Relaxed structures: Sc3In2N5

A uniaxial stress strained Sc3In2N5 along [0001]. Positive strain is tensile. Indices refer to the conventional cell of the ordered crystal (R-3m). On the cubic axes of the simpler crystal in which Sc and In aren't told apart, [0001] is of the type <111>. The atoms and the rest of the lattice relaxed, so that the only stress is the imposed one.

Sc3In2N5 (R-3m), -1.2% uniaxial strain along [0001], relaxed in PBEsol (VASP):
{"group": "R-3m", "cell": {"a": 3.242, "c": 38.442}, "sites": [["In", "6c", 0, 0, 0.0998], ["N", "3a", 0, 0, 0], ["N", "6c", 0, 0, 0.1984], ["N", "6c", 0, 0, 0.398], ["Sc", "3b", 0, 0, 0.5], ["Sc", "6c", 0, 0, 0.3003]]}

Sc3In2N5 (R-3m), -2.4% uniaxial strain along [0001], relaxed in PBEsol (VASP):
{"group": "R-3m", "cell": {"a": 3.251, "c": 37.975}, "sites": [["In", "6c", 0, 0, 0.0998], ["N", "3a", 0, 0, 0], ["N", "6c", 0, 0, 0.1984], ["N", "6c", 0, 0, 0.398], ["Sc", "3b", 0, 0, 0.5], ["Sc", "6c", 0, 0, 0.3002]]}

Sc3In2N5 (R-3m), -3.6% uniaxial strain along [0001], relaxed in PBEsol (VASP):
{"group": "R-3m", "cell": {"a": 3.26, "c": 37.508}, "sites": [["In", "6c", 0, 0, 0.0998], ["N", "3a", 0, 0, 0], ["N", "6c", 0, 0, 0.1983], ["N", "6c", 0, 0, 0.398], ["Sc", "3b", 0, 0, 0.5], ["Sc", "6c", 0, 0, 0.3002]]}

Sc3In2N5 (R-3m), -3.6% uniaxial strain along [0001], other dimensions held, relaxed in PBEsol (VASP):
{"group": "R-3m", "cell": {"a": 3.234, "c": 37.508}, "sites": [["In", "6c", 0, 0, 0.0998], ["N", "3a", 0, 0, 0], ["N", "6c", 0, 0, 0.1984], ["N", "6c", 0, 0, 0.398], ["Sc", "3b", 0, 0, 0.5], ["Sc", "6c", 0, 0, 0.3002]]}
